Relaxed structures: AuCu3Sn4

Shear strain was applied to AuCu3Sn4 between [11-20] and [1-100]. The strain is the decrease of the right angle between them, in hundredths of a radian. Only the atoms relaxed in the strained cells.

AuCu3Sn4 (P-3m1), +1.2% shear strain between [11-20] and [1-100], relaxed in PBE (GPAW):
{"group": "P-1", "cell": {"a": 4.223, "b": 4.245, "c": 10.441, "alpha": 90.0, "beta": 90.0, "gamma": 119.48}, "sites": [["Au", "1a", 0, 0, 0], ["Cu", "1b", 0, 0, 0.5], ["Cu", "2i", 0, 0.9995, 0.7407], ["Sn", "2i", 0.3334, 0.6635, 0.8582], ["Sn", "2i", 0.3334, 0.6642, 0.3798]]}

AuCu3Sn4 (P-3m1), +2.4% shear strain between [11-20] and [1-100], relaxed in PBE (GPAW):
{"group": "P-1", "cell": {"a": 4.201, "b": 4.246, "c": 10.441, "alpha": 90.0, "beta": 90.0, "gamma": 118.97}, "sites": [["Au", "1a", 0, 0, 0], ["Cu", "1b", 0, 0, 0.5], ["Cu", "2i", 0.0001, 0.9991, 0.7407], ["Sn", "2i", 0.3335, 0.6604, 0.8581], ["Sn", "2i", 0.3335, 0.6618, 0.3798]]}

AuCu3Sn4 (P-3m1), +3.6% shear strain between [11-20] and [1-100], relaxed in PBE (GPAW):
{"group": "P-1", "cell": {"a": 4.179, "b": 4.246, "c": 10.441, "alpha": 90.0, "beta": 90.0, "gamma": 118.44}, "sites": [["Au", "1a", 0, 0, 0], ["Cu", "1b", 0, 0, 0.5], ["Cu", "2i", 0.0001, 0.9986, 0.7407], ["Sn", "2i", 0.3336, 0.6596, 0.3798], ["Sn", "2i", 0.3337, 0.6574, 0.8581]]}
